Relaxed structures from a DFT study of Cu on Be's site in BeO (P63mc)

They can include metastable forms and reference structures, such as a clean host or a free molecule. Learned potentials proposed many of the starting structures, and made any amorphous part.

A periodic cell (Be51CuO52, charge -1), relaxed in r2SCAN:
104
Lattice="6.7271 6.991 0 -2.6908 9.3213 0 4.0363 2.3303 8.741" pbc="T T T"
Cu 0.01 1.562 0.044
O 4.029 3.875 1.649
O 0 6.211 1.65
O 1.342 8.547 1.649
O -0.001 10.869 1.649
O 1.345 3.885 1.653
O 2.694 6.215 1.652
O 5.374 6.215 1.654
O -1.345 8.547 1.652
O 4.035 8.544 1.654
O 2.697 10.875 1.651
O 5.384 10.878 1.652
O 4.03 13.21 1.652
O 6.724 8.546 1.963
Be 2.681 3.097 2.185
Be 1.346 5.436 2.178
Be 4.037 5.433 2.182
Be -0.004 7.768 2.175
Be 2.691 7.771 2.177
Be 5.377 7.767 2.231
Be -1.346 10.097 2.23
Be 1.343 10.1 2.178
Be 4.046 10.094 2.18
Be 6.727 10.103 2.23
Be 2.687 12.429 2.183
Be 5.38 12.427 2.177
Be 4.034 14.77 2.177
O 2.687 3.102 3.839
O 1.342 5.441 3.826
O 4.03 5.431 3.834
O 0.001 7.766 3.829
O 2.686 7.771 3.828
O 1.352 10.09 3.825
O 4.04 10.094 3.834
O 2.689 12.428 3.832
O 5.383 12.434 3.828
O 4.037 14.764 3.827
O 8.099 7.746 3.884
O 5.352 7.755 3.887
O 6.72 10.133 3.886
Be 1.342 3.892 4.377
Be 4.031 3.881 4.382
Be 2.683 6.218 4.359
Be 5.379 6.211 4.374
Be 1.344 8.541 4.368
Be 4.028 8.541 4.384
Be 6.729 8.547 4.361
Be 0.007 10.865 4.375
Be 2.692 10.867 4.359
Be 5.374 10.885 4.383
Be 4.04 13.211 4.355
Be 6.728 13.209 4.366
Be 5.385 15.528 4.382
O 4.037 3.883 6.028
O 2.678 6.228 5.989
O 5.404 6.219 6
O 1.338 8.546 6.017
O 4.032 8.544 6.028
O 6.728 8.548 6.025
O 9.42 8.529 6.002
O 2.689 10.853 5.989
O 5.372 10.881 6.026
O 8.059 10.893 6.004
O 4.054 13.214 5.985
O 6.729 13.202 6.015
O 5.38 15.525 6.025
Be 4.039 5.472 6.544
Be 1.342 10.105 6.547
Be 2.723 12.41 6.539
Be 8.082 12.431 6.548
Be 6.725 14.755 6.549
Be 2.662 3.092 6.551
Be 2.684 7.771 6.554
Be 5.386 7.768 6.559
Be 8.071 7.762 6.554
Be 4.032 10.097 6.561
Be 6.724 10.102 6.556
Be 5.382 12.432 6.558
Be 4.032 14.749 6.553
O 4.031 5.714 8.101
O 9.186 9.964 8.109
O 2.927 12.288 8.097
O 6.722 5.425 8.2
O 8.046 7.72 8.203
O 2.657 7.814 8.199
O 5.404 7.801 8.206
O 4.05 10.06 8.202
O 6.687 10.104 8.203
O 5.438 12.431 8.204
O 8.085 12.433 8.196
O 6.729 14.757 8.198
O 8.065 17.098 8.194
Be 5.374 6.235 8.724
Be 4.037 8.538 8.732
Be 9.387 8.537 8.727
Be 6.73 8.553 8.732
Be 2.71 10.867 8.726
Be 5.372 10.872 8.731
Be 8.056 10.861 8.726
Be 4.056 13.183 8.723
Be 6.751 13.205 8.737
Be 9.422 13.238 8.727
Be 5.37 15.516 8.734
Be 8.06 15.557 8.738

A periodic cell (Be51CuO52, charge +1, atomic moments summing to 1.9 μB), relaxed in r2SCAN:
104
Lattice="6.7271 6.991 0 -2.6908 9.3213 0 4.0363 2.3303 8.741" pbc="T T T"
Be 1.398 3.921 0.019
Be 0.003 6.206 0.003
Be 2.68 6.218 0.003
Be 5.327 6.151 0.017
Be -1.306 8.482 0.014
Be 1.334 8.544 0.001
Be 3.931 8.555 0.013
Be 0.106 10.878 0.016
Be 2.712 10.886 0.005
Be 5.337 10.925 0.016
Be 1.347 13.193 0.006
Be 4.026 13.219 0.004
O 0 6.214 1.649
O -1.343 8.546 1.647
O 5.382 10.88 1.649
O 1.35 3.883 1.654
O 4.035 3.882 1.658
O 2.689 6.215 1.653
O 5.369 6.214 1.653
O 1.34 8.548 1.651
O 4.021 8.547 1.652
O 6.725 8.54 1.736
O 0.013 10.876 1.658
O 2.699 10.882 1.657
O 4.033 13.214 1.652
Be 2.698 3.107 2.198
Be 1.345 5.447 2.19
Be 4.023 5.429 2.196
Be 5.33 7.749 2.211
Be 0.007 7.763 2.192
Be 2.676 7.767 2.193
Be -1.299 10.077 2.211
Be 1.36 10.095 2.193
Be 4.034 10.102 2.193
Be 6.725 10.144 2.207
Be 2.692 12.432 2.192
Be 5.381 12.44 2.188
Be 4.035 14.761 2.188
O 1.343 5.44 3.831
O 0 7.77 3.835
O 2.688 7.769 3.837
O 5.376 7.767 3.837
O 8.074 7.767 3.837
O 1.347 10.098 3.836
O 4.037 10.098 3.834
O 6.723 10.101 3.834
O 5.383 12.43 3.83
O 4.038 14.764 3.828
O 2.693 3.11 3.853
O 4.035 5.43 3.854
O 2.688 12.433 3.852
Be 1.336 3.894 4.362
Be 4.037 3.88 4.37
Be 2.681 6.221 4.362
Be 5.389 6.213 4.364
Be 1.343 8.546 4.371
Be 4.029 8.547 4.373
Be 6.725 8.547 4.373
Be 0.003 10.869 4.366
Be 2.692 10.868 4.362
Be 5.374 10.881 4.371
Be 4.048 13.212 4.357
Be 6.727 13.209 4.368
Be 5.384 15.531 4.372
O 2.686 6.223 6.011
O 5.392 6.217 6.01
O 4.036 8.541 6.019
O 6.725 8.548 6.018
O 9.407 8.536 6.012
O 1.343 8.554 6.023
O 2.694 10.866 6.011
O 5.373 10.88 6.017
O 8.049 10.886 6.003
O 4.059 13.213 6.001
O 6.735 13.213 6.017
O 5.381 15.534 6.018
O 4.034 3.876 6.11
Be 2.615 3.08 6.501
Be 4.037 5.489 6.495
Be 2.684 7.781 6.549
Be 5.384 7.774 6.549
Be 8.059 7.756 6.549
Be 1.341 10.102 6.547
Be 4.041 10.088 6.548
Be 6.704 10.1 6.55
Be 2.765 12.401 6.5
Be 5.404 12.432 6.55
Be 8.069 12.436 6.546
Be 4.046 14.758 6.547
Be 6.729 14.763 6.552
O 6.731 5.426 8.207
O 4.038 5.6 8.167
O 8.045 7.739 8.206
O 2.678 7.789 8.205
O 5.384 7.77 8.205
O 9.178 10.012 8.158
O 4.043 10.073 8.202
O 6.675 10.093 8.203
O 2.927 12.345 8.156
O 5.44 12.43 8.206
O 8.083 12.429 8.206
O 6.732 14.767 8.208
O 8.064 17.121 8.21
Cu 4.033 3.808 8.607

A periodic cell (Be51CuO52, charge +3, atomic moments summing to 1.8 μB), relaxed in r2SCAN:
104
Lattice="6.7271 6.991 0 -2.6908 9.3213 0 4.0363 2.3303 8.741" pbc="T T T"
Be 1.435 3.967 0.047
Be 5.347 6.102 0.045
Be 0.006 6.213 0.012
Be 2.699 6.227 0.008
Be -1.331 8.447 0.05
Be 1.337 8.548 0.011
Be 3.938 8.565 0.049
Be 0.109 10.901 0.045
Be 2.716 10.881 0.003
Be 5.325 10.947 0.047
Be 1.355 13.18 0.006
Be 4.025 13.207 0.002
O 0.001 6.213 1.648
O 2.691 6.223 1.647
O 1.338 8.547 1.647
O 6.714 8.548 1.585
O 2.696 10.87 1.646
O 4.036 13.205 1.644
O 1.356 3.896 1.657
O 4.035 3.878 1.684
O 5.376 6.201 1.656
O -1.349 8.532 1.655
O 4.019 8.549 1.657
O 0.007 10.877 1.655
O 5.372 10.885 1.655
Be 2.668 3.092 2.173
Be 1.344 5.459 2.201
Be 4.021 5.463 2.165
Be 5.329 7.743 2.187
Be 0.007 7.761 2.203
Be 2.669 7.772 2.204
Be -1.304 10.065 2.184
Be 1.357 10.089 2.198
Be 4.03 10.102 2.207
Be 6.722 10.159 2.187
Be 2.722 12.409 2.155
Be 5.384 12.446 2.201
Be 4.037 14.748 2.203
O 2.695 3.107 3.845
O 1.347 5.439 3.837
O 4.036 5.433 3.842
O -0.001 7.766 3.837
O 2.688 7.764 3.839
O 5.386 7.768 3.812
O 8.065 7.771 3.81
O 1.344 10.097 3.833
O 4.031 10.1 3.837
O 6.73 10.093 3.813
O 2.688 12.428 3.841
O 5.38 12.431 3.836
O 4.035 14.755 3.833
Be 4.04 3.882 3.959
Be 1.338 3.896 4.363
Be 2.68 6.221 4.37
Be 5.402 6.216 4.362
Be 1.344 8.542 4.371
Be 4.036 8.547 4.364
Be 6.728 8.545 4.36
Be 0.004 10.857 4.361
Be 2.688 10.859 4.368
Be 5.378 10.878 4.362
Be 4.051 13.212 4.367
Be 6.729 13.208 4.373
Be 5.385 15.528 4.364
O 2.689 6.218 6.018
O 5.392 6.223 6.008
O 1.341 8.548 6.02
O 4.038 8.54 6.013
O 6.732 8.549 6.007
O 9.407 8.531 6.009
O 2.685 10.873 6.015
O 5.375 10.876 6.011
O 8.061 10.875 6.011
O 4.039 13.207 6.015
O 6.735 13.205 6.022
O 5.379 15.528 6.015
Be 4.043 5.581 6.548
Be 8.054 7.742 6.54
Be 2.681 7.789 6.539
Be 5.39 7.791 6.534
Be 9.286 10.019 6.55
Be 1.339 10.09 6.543
Be 4.042 10.083 6.535
Be 6.7 10.098 6.538
Be 2.804 12.364 6.548
Be 5.403 12.428 6.538
Be 8.069 12.433 6.546
Be 4.044 14.761 6.542
Be 6.727 14.759 6.547
O 4.022 3.885 6.578
O 6.721 5.431 8.213
O 4.069 5.712 8.205
O 8.044 7.729 8.207
O 2.687 7.796 8.2
O 5.392 7.804 8.195
O 9.177 9.941 8.206
O 4.04 10.091 8.197
O 6.693 10.097 8.196
O 2.916 12.315 8.207
O 5.414 12.427 8.2
O 8.098 12.417 8.21
O 6.727 14.755 8.212
O 8.065 17.101 8.207
Cu 3.997 3.887 8.472

A periodic cell (Be51CuO52, charge -3), relaxed in r2SCAN:
104
Lattice="6.7271 6.991 0 -2.6908 9.3213 0 4.0363 2.3303 8.741" pbc="T T T"
Cu 0.152 1.476 0.01
Be 0.017 6.193 0.009
Be -0.376 10.905 0.038
Be 2.719 10.866 0.007
O 1.342 3.886 1.681
O 4.034 3.878 1.655
O 0.008 6.196 1.671
O 2.697 6.213 1.666
O 5.369 6.219 1.662
O -1.325 8.5 1.672
O 1.346 8.536 1.663
O 4.024 8.543 1.658
Be -1.482 10.184 1.687
O 0.057 10.888 1.692
O 2.723 10.877 1.668
O 5.39 10.886 1.655
O 4.031 13.218 1.652
Be 2.682 3.08 2.199
Be 1.35 5.433 2.19
Be 4.037 5.428 2.182
Be -0.008 7.777 2.187
Be 2.679 7.773 2.183
Be 1.334 10.093 2.167
Be 4.059 10.091 2.184
Be 2.691 12.427 2.175
Be 5.385 12.436 2.18
Be 4.052 14.796 2.177
Be 5.33 7.754 2.267
O 6.649 8.578 2.318
Be 6.722 10.138 2.272
O 4.021 5.418 3.837
O 1.353 5.457 3.839
O -0.002 7.755 3.849
O 2.669 7.776 3.84
O 1.348 10.081 3.817
O 4.058 10.087 3.826
O 2.689 12.428 3.819
O 5.377 12.444 3.817
O 4.027 14.785 3.813
O 2.685 3.11 3.854
O 5.261 7.706 3.931
O 6.724 10.231 3.936
O 8.116 7.739 4.019
Be 6.746 8.532 4.017
Be 2.687 10.837 4.317
Be 4.055 13.243 4.32
Be 1.347 3.91 4.41
Be 4.024 3.874 4.373
Be 2.683 6.226 4.367
Be 5.369 6.202 4.397
Be 1.325 8.545 4.37
Be 4.014 8.541 4.423
Be -0.02 10.85 4.378
Be 5.372 10.902 4.421
Be 6.722 13.21 4.384
Be 5.384 15.565 4.388
O 2.666 10.799 5.899
O 4.088 13.266 5.896
O 4.048 3.883 6.011
O 2.675 6.232 5.991
O 5.395 6.208 6.014
O 1.328 8.536 6.02
O 9.435 8.547 6.03
O 5.352 10.886 6.046
O 8.07 10.901 6.029
O 6.735 13.208 6.019
O 4.017 8.541 6.052
O 6.711 8.557 6.09
O 5.387 15.519 6.055
Be 2.778 12.383 6.388
Be 4.038 5.467 6.547
Be 8.05 7.781 6.532
Be 1.343 10.105 6.539
Be 4.041 14.75 6.55
Be 2.676 3.096 6.56
Be 2.683 7.777 6.573
Be 5.401 7.778 6.566
Be 4.011 10.125 6.618
Be 6.711 10.081 6.562
Be 5.34 12.427 6.636
Be 8.069 12.436 6.567
Be 6.717 14.75 6.57
O 3.28 12.103 7.754
O 3.993 5.68 8.096
O 9.223 10.017 8.126
O 6.717 5.429 8.188
O 8.067 7.727 8.223
O 2.657 7.803 8.217
O 5.402 7.758 8.233
O 4.087 9.993 8.238
O 6.71 10.083 8.225
O 5.562 12.392 8.217
O 8.111 12.437 8.211
O 6.739 14.764 8.22
O 8.071 17.101 8.183
Be 5.353 6.17 8.739
Be 6.732 8.534 8.725
Be 9.421 8.573 8.728
Be 5.373 10.883 8.726
Be 8.051 10.866 8.727
Be 2.652 11.027 8.716
Be 9.42 13.233 8.731
Be 5.362 15.506 8.73
Be 8.072 15.574 8.736

A periodic cell (Be51CuO52, charge -2, atomic moments summing to 0.6 μB), relaxed in r2SCAN:
104
Lattice="6.7271 6.991 0 -2.6908 9.3213 0 4.0363 2.3303 8.741" pbc="T T T"
Be -1.376 8.607 0.004
Be 2.713 10.876 0.002
Cu 0.098 1.474 0.096
O 4.032 3.88 1.647
O 4.025 13.215 1.648
O 1.348 3.89 1.669
O 0.008 6.199 1.655
O 2.692 6.217 1.651
O 5.363 6.211 1.668
O -1.327 8.493 1.679
O 1.341 8.538 1.651
O 4.01 8.543 1.653
O 0.045 10.878 1.666
O 2.711 10.877 1.657
O 5.377 10.9 1.658
Be -1.396 10.119 2.084
Be 2.685 3.092 2.182
Be 1.351 5.435 2.181
Be 4.032 5.431 2.18
Be 0.001 7.757 2.186
Be 2.68 7.77 2.179
Be 5.342 7.766 2.242
O 6.645 8.598 2.167
Be 1.351 10.093 2.176
Be 4.054 10.092 2.178
Be 2.688 12.429 2.176
Be 5.378 12.441 2.176
Be 4.035 14.777 2.179
Be 6.712 10.139 2.251
O 2.684 3.105 3.836
O 4.022 5.422 3.834
O 1.35 5.454 3.831
O 0.006 7.754 3.843
O 2.677 7.772 3.835
O 1.356 10.084 3.82
O 4.051 10.093 3.83
O 2.69 12.427 3.822
O 5.377 12.445 3.824
O 4.028 14.772 3.824
O 5.296 7.724 3.915
O 8.117 7.738 3.87
O 6.722 10.198 3.918
Be 6.721 8.55 4.243
Be 2.694 10.855 4.341
Be 4.044 13.227 4.34
Be 1.345 3.909 4.389
Be 4.026 3.876 4.37
Be 2.686 6.22 4.364
Be 5.366 6.203 4.387
Be 1.339 8.541 4.368
Be 4.018 8.54 4.402
Be -0.002 10.858 4.36
Be 5.372 10.9 4.401
Be 6.727 13.206 4.372
Be 5.387 15.543 4.366
O 2.68 10.832 5.949
O 4.072 13.235 5.946
O 4.041 3.88 6.005
O 2.678 6.227 5.994
O 5.395 6.208 6.012
O 1.338 8.538 6.014
O 4.023 8.544 6.041
O 9.423 8.532 5.995
O 6.726 8.553 6.006
O 5.355 10.89 6.041
O 8.065 10.902 6.01
O 6.73 13.207 6.018
O 5.387 15.531 6.021
Be 2.672 3.097 6.548
Be 8.067 7.775 6.546
Be 1.342 10.101 6.541
Be 6.719 10.098 6.546
Be 2.744 12.4 6.473
Be 4.039 14.754 6.546
Be 4.037 5.452 6.556
Be 2.684 7.769 6.569
Be 5.393 7.768 6.553
Be 4.016 10.102 6.587
Be 5.373 12.439 6.579
Be 8.077 12.434 6.559
Be 6.724 14.759 6.558
O 3.059 12.23 7.95
O 4.02 5.665 8.113
O 9.188 9.993 8.099
O 6.736 5.43 8.189
O 8.056 7.733 8.202
O 2.662 7.795 8.211
O 5.408 7.778 8.207
O 4.049 10.037 8.221
O 6.686 10.102 8.201
O 5.46 12.439 8.218
O 8.084 12.439 8.204
O 6.731 14.761 8.207
O 8.061 17.085 8.182
Be 5.369 6.186 8.737
Be 4.045 8.53 8.735
Be 6.731 8.546 8.724
Be 9.429 8.579 8.737
Be 5.361 10.874 8.727
Be 8.054 10.866 8.725
Be 4.006 13.19 8.733
Be 9.426 13.218 8.735
Be 5.372 15.529 8.728
Be 8.067 15.558 8.732

A periodic cell (Be51CuO52, atomic moments summing to 1 μB), relaxed in r2SCAN:
104
Lattice="6.7271 6.991 0 -2.6908 9.3213 0 4.0363 2.3303 8.741" pbc="T T T"
Be 1.332 13.184 0
O 0 6.211 1.649
O -1.344 8.544 1.65
O 1.342 8.545 1.649
O 4.033 8.545 1.649
O 5.385 10.881 1.649
O 1.346 3.885 1.653
O 4.031 3.876 1.657
O 2.693 6.216 1.652
O 5.371 6.212 1.654
O 0.004 10.871 1.654
O 2.7 10.877 1.654
O 4.029 13.211 1.653
O 6.726 8.544 1.788
Be 2.689 3.103 2.19
Be 1.346 5.442 2.183
Be 4.03 5.429 2.191
Be 0.001 7.764 2.183
Be 2.686 7.769 2.184
Be 5.355 7.755 2.216
Be -1.323 10.082 2.215
Be 1.353 10.095 2.182
Be 4.042 10.098 2.184
Be 6.726 10.127 2.216
Be 2.688 12.43 2.189
Be 5.379 12.435 2.183
Be 4.033 14.764 2.182
O 2.694 3.108 3.849
O 1.344 5.44 3.828
O 4.035 5.428 3.849
O -0.001 7.765 3.832
O 2.687 7.771 3.832
O 1.346 10.095 3.827
O 4.038 10.098 3.832
O 2.685 12.43 3.847
O 5.38 12.429 3.83
O 4.038 14.76 3.828
O 5.37 7.762 3.851
O 8.081 7.758 3.851
O 6.725 10.109 3.852
Be 1.342 3.892 4.37
Be 4.035 3.882 4.394
Be 2.684 6.22 4.361
Be 5.387 6.212 4.37
Be 1.341 8.545 4.367
Be 4.031 8.545 4.374
Be 6.727 8.545 4.37
Be 0.003 10.868 4.37
Be 2.689 10.867 4.362
Be 5.375 10.88 4.375
Be 4.041 13.209 4.362
Be 6.727 13.205 4.366
Be 5.382 15.528 4.375
O 2.677 6.231 5.999
O 5.398 6.223 6.005
O 1.339 8.548 6.014
O 4.034 8.54 6.018
O 9.413 8.528 6.006
O 6.73 8.55 6.017
O 2.691 10.855 6.001
O 5.372 10.878 6.019
O 8.056 10.887 6.005
O 4.056 13.209 6.001
O 6.732 13.209 6.014
O 5.382 15.527 6.02
O 4.036 3.884 6.103
Be 4.035 5.506 6.536
Be 9.359 10.066 6.536
Be 2.749 12.394 6.533
Be 2.681 7.781 6.555
Be 5.389 7.776 6.554
Be 8.064 7.755 6.554
Be 1.341 10.098 6.551
Be 4.038 10.087 6.556
Be 6.715 10.102 6.554
Be 5.397 12.43 6.555
Be 8.074 12.435 6.55
Be 4.038 14.753 6.551
Be 6.728 14.758 6.555
O 4.037 5.689 8.143
O 9.2 9.974 8.147
O 2.908 12.303 8.143
O 6.717 5.418 8.204
O 8.043 7.719 8.204
O 2.662 7.816 8.205
O 5.404 7.799 8.203
O 4.051 10.062 8.203
O 6.686 10.102 8.202
O 5.437 12.429 8.206
O 8.093 12.429 8.204
O 6.726 14.759 8.208
O 8.061 17.108 8.204
Cu 4.036 3.885 8.696
Be 5.4 6.264 8.735
Be 4.043 8.54 8.735
Be 9.368 8.505 8.737
Be 6.727 8.553 8.736
Be 2.725 10.835 8.735
Be 5.372 10.871 8.735
Be 8.017 10.865 8.734
Be 4.093 13.185 8.737
Be 6.751 13.207 8.739
Be 9.407 13.266 8.734
Be 8.058 15.557 8.739

A periodic cell (Be51CuO52, charge +2, atomic moments summing to 0.9 μB), relaxed in r2SCAN:
104
Lattice="6.7271 6.991 0 -2.6908 9.3213 0 4.0363 2.3303 8.741" pbc="T T T"
Be 1.413 3.934 0.038
Be 5.338 6.136 0.036
Be 0.001 6.207 0.008
Be 2.681 6.225 0.002
Be -1.309 8.456 0.044
Be 1.332 8.545 0.008
Be 3.913 8.571 0.043
Be 0.127 10.884 0.041
Be 2.714 10.886 -0.001
Be 5.316 10.945 0.039
Be 1.348 13.19 0.002
O 0.002 6.209 1.649
O 2.687 6.221 1.646
O 6.725 8.525 1.592
O 4.038 13.211 1.645
O 1.352 3.885 1.655
O 4.035 3.883 1.684
O 5.374 6.206 1.653
O -1.343 8.53 1.658
O 1.339 8.548 1.653
O 4.018 8.553 1.662
O 0.017 10.877 1.662
O 2.699 10.878 1.65
O 5.373 10.88 1.656
Be 2.67 3.091 2.168
Be 1.342 5.452 2.195
Be 4.021 5.467 2.159
Be 5.333 7.749 2.184
Be 0.011 7.758 2.2
Be 2.672 7.772 2.201
Be -1.304 10.067 2.18
Be 1.362 10.09 2.199
Be 4.03 10.101 2.205
Be 6.719 10.144 2.179
Be 2.726 12.413 2.153
Be 5.385 12.44 2.197
Be 4.038 14.753 2.199
O 2.696 3.11 3.844
O 1.345 5.437 3.833
O 4.034 5.433 3.84
O 0 7.77 3.838
O 2.687 7.764 3.84
O 5.385 7.766 3.817
O 8.069 7.771 3.814
O 1.345 10.101 3.839
O 4.033 10.1 3.839
O 6.727 10.09 3.811
O 2.69 12.43 3.841
O 5.381 12.431 3.835
O 4.035 14.759 3.834
Be 4.04 3.883 3.96
Be 1.331 3.896 4.361
Be 2.673 6.221 4.369
Be 5.397 6.215 4.364
Be 1.342 8.544 4.373
Be 4.031 8.546 4.364
Be 6.726 8.544 4.36
Be 0.001 10.861 4.365
Be 2.689 10.86 4.37
Be 5.374 10.878 4.363
Be 4.053 13.215 4.366
Be 6.727 13.211 4.369
Be 5.384 15.531 4.365
O 2.689 6.216 6.015
O 5.386 6.212 6.012
O 4.038 8.538 6.013
O 6.726 8.547 6.009
O 9.405 8.541 6.015
O 1.341 8.558 6.024
O 2.693 10.872 6.016
O 5.376 10.879 6.012
O 8.056 10.88 6.005
O 4.049 13.209 6.01
O 6.736 13.214 6.018
O 5.378 15.535 6.017
Be 2.68 7.79 6.543
Be 5.386 7.782 6.538
Be 8.053 7.75 6.542
Be 1.342 10.103 6.548
Be 4.047 10.081 6.542
Be 6.697 10.098 6.543
Be 5.413 12.429 6.545
Be 8.066 12.436 6.546
Be 4.047 14.757 6.545
Be 6.728 14.765 6.549
O 4.035 3.861 6.564
Be 4.035 5.56 6.556
Be 9.282 10.036 6.556
Be 2.823 12.363 6.56
O 6.726 5.425 8.214
O 4.032 5.678 8.207
O 8.044 7.742 8.208
O 2.676 7.801 8.201
O 5.381 7.776 8.198
O 9.146 10.002 8.21
O 4.046 10.077 8.2
O 6.676 10.094 8.2
O 2.962 12.322 8.21
O 5.441 12.428 8.204
O 8.088 12.428 8.207
O 6.727 14.77 8.214
O 8.065 17.129 8.212
Cu 4.045 3.803 8.462
Be 8.061 15.553 8.739

A periodic cell (Be51CuO52, charge +2, atomic moments summing to 2.8 μB), relaxed in r2SCAN:
104
Lattice="6.7271 6.991 0 -2.6908 9.3213 0 4.0363 2.3303 8.741" pbc="T T T"
Be 1.416 3.948 0.031
Be 5.35 6.118 0.027
Be 0 6.212 0.007
Be 2.692 6.219 0.009
Be -1.325 8.45 0.027
Be 1.34 8.544 0.007
Be 3.948 8.566 0.025
Be 0.091 10.896 0.032
Be 2.7 10.885 0.005
Be 5.319 10.948 0.024
Be 1.351 13.187 0.009
Be 4.019 13.206 0.005
O 0 6.213 1.647
O -1.346 8.545 1.646
O 1.344 8.546 1.646
O 4.038 8.545 1.645
O 2.694 10.876 1.649
O 5.384 10.876 1.645
O 4.031 13.209 1.649
O 1.348 3.883 1.654
O 4.034 3.879 1.654
O 2.696 6.215 1.651
O 5.377 6.214 1.65
O -0.001 10.875 1.653
O 6.728 8.547 1.751
Be 2.7 3.11 2.206
Be 4.026 5.426 2.198
Be 1.347 5.453 2.192
Be 5.318 7.732 2.233
Be 0.01 7.759 2.195
Be 2.678 7.766 2.194
Be -1.286 10.06 2.23
Be 1.359 10.092 2.193
Be 4.031 10.104 2.198
Be 6.726 10.173 2.235
Be 2.691 12.428 2.193
Be 5.379 12.443 2.192
Be 4.037 14.751 2.199
O 1.344 5.439 3.83
O 0 7.767 3.833
O 2.691 7.77 3.832
O 5.378 7.766 3.843
O 8.074 7.764 3.843
O 1.344 10.095 3.83
O 4.037 10.098 3.833
O 6.726 10.103 3.846
O 2.685 12.43 3.849
O 5.381 12.429 3.831
O 4.038 14.76 3.833
O 2.693 3.108 3.853
O 4.036 5.433 3.85
Be 1.344 3.897 4.365
Be 4.038 3.884 4.359
Be 2.68 6.223 4.356
Be 5.392 6.209 4.365
Be 1.343 8.542 4.368
Be 4.026 8.55 4.373
Be 6.727 8.546 4.379
Be 0.008 10.866 4.364
Be 2.689 10.865 4.355
Be 5.37 10.883 4.374
Be 4.044 13.207 4.356
Be 6.726 13.207 4.368
Be 5.386 15.521 4.375
O 2.681 6.225 6.009
O 5.395 6.221 6.01
O 1.342 8.547 6.019
O 4.037 8.542 6.018
O 6.73 8.547 6.018
O 9.411 8.53 6.011
O 2.69 10.86 6.009
O 5.376 10.877 6.02
O 8.06 10.881 6.013
O 4.046 13.209 6.011
O 6.729 13.208 6.019
O 5.38 15.53 6.021
O 4.033 3.886 6.101
Be 2.638 3.075 6.467
Be 4.036 5.502 6.467
Be 2.684 7.783 6.537
Be 5.386 7.78 6.538
Be 8.061 7.753 6.542
Be 1.343 10.088 6.539
Be 4.043 10.088 6.538
Be 6.711 10.097 6.54
Be 2.737 12.398 6.462
Be 5.396 12.429 6.54
Be 8.065 12.438 6.538
Be 4.045 14.76 6.542
Be 6.728 14.759 6.548
O 6.719 5.428 8.209
O 4.042 5.629 8.156
O 8.051 7.746 8.203
O 2.682 7.795 8.199
O 5.383 7.783 8.2
O 9.26 9.998 8.155
O 4.045 10.089 8.198
O 6.707 10.091 8.199
O 2.835 12.344 8.157
O 5.4 12.426 8.203
O 8.085 12.423 8.205
O 6.725 14.758 8.207
O 8.066 17.101 8.206
Cu 4.024 3.893 8.666

A periodic cell (Be51CuO52, charge -3), relaxed in r2SCAN:
104
Lattice="6.7271 6.991 0 -2.6908 9.3213 0 4.0363 2.3303 8.741" pbc="T T T"
Cu 0.145 1.477 0.027
Be 1.329 3.85 0.014
Be 0.028 6.204 0.017
Be 5.371 6.248 0.003
Be 4.015 8.542 0
Be -1.512 8.827 0.035
Be -0.318 10.884 0.036
Be 2.72 10.874 0.023
Be 5.387 10.91 0.007
Be 1.331 13.18 0.005
Be 4.044 13.257 0.011
O 1.344 3.888 1.695
O 4.033 3.885 1.672
O 0.012 6.197 1.684
O 2.695 6.22 1.679
O 5.365 6.225 1.681
O -1.327 8.504 1.698
O 1.348 8.542 1.677
O 4.025 8.552 1.672
Be -1.479 10.185 1.721
O 0.053 10.892 1.704
O 2.723 10.884 1.684
O 5.389 10.895 1.67
O 4.031 13.226 1.668
Be 2.684 3.085 2.213
Be 1.351 5.439 2.205
Be 4.035 5.436 2.199
Be -0.007 7.779 2.19
Be 2.679 7.781 2.197
Be 1.334 10.097 2.179
Be 4.06 10.099 2.201
Be 2.692 12.433 2.188
Be 5.386 12.445 2.191
Be 4.049 14.8 2.198
Be 5.328 7.762 2.286
O 6.645 8.594 2.319
Be 6.72 10.151 2.291
O 1.347 10.086 3.827
O 4.059 10.095 3.842
O 2.69 12.434 3.831
O 5.378 12.452 3.829
O 4.024 14.788 3.834
O 2.687 3.116 3.867
O 4.021 5.419 3.854
O 1.357 5.464 3.855
O 5.264 7.71 3.946
O 0 7.759 3.861
O 2.666 7.78 3.855
O 6.726 10.233 3.948
O 8.118 7.744 4.021
Be 6.746 8.537 4.044
Be 2.686 10.842 4.333
Be 4.056 13.245 4.337
Be 1.348 3.916 4.423
Be 4.027 3.877 4.394
Be 2.686 6.232 4.385
Be 5.367 6.207 4.414
Be 4.013 8.546 4.436
Be 1.324 8.551 4.384
Be -0.018 10.856 4.391
Be 5.375 10.91 4.435
Be 6.723 13.216 4.397
Be 5.386 15.569 4.399
O 2.668 10.801 5.911
O 4.09 13.269 5.914
O 4.05 3.886 6.032
O 2.678 6.235 6.011
O 5.394 6.213 6.032
O 1.332 8.542 6.036
O 9.433 8.551 6.042
O 8.072 10.908 6.041
O 6.737 13.216 6.035
O 4.018 8.543 6.058
O 6.713 8.563 6.094
O 5.357 10.896 6.056
O 5.386 15.523 6.067
Be 2.783 12.379 6.403
Be 8.051 7.785 6.544
Be 2.673 3.1 6.575
Be 4.04 5.468 6.565
Be 2.688 7.785 6.589
Be 5.4 7.787 6.58
Be 1.346 10.113 6.554
Be 6.711 10.088 6.577
Be 5.347 12.431 6.647
Be 8.07 12.442 6.584
Be 4.04 14.753 6.564
Be 6.721 14.759 6.585
Be 4.017 10.132 6.654
O 3.291 12.087 7.766
O 4.002 5.672 8.124
O 9.217 10.022 8.139
O 6.723 5.425 8.204
O 5.413 7.75 8.245
O 8.063 7.729 8.234
O 2.663 7.807 8.232
O 4.138 9.978 8.238
O 6.72 10.091 8.237
O 5.55 12.409 8.236
O 8.111 12.446 8.228
O 6.743 14.772 8.235
O 8.06 17.115 8.199
Be 6.733 8.541 8.737
Be 5.369 10.88 8.734
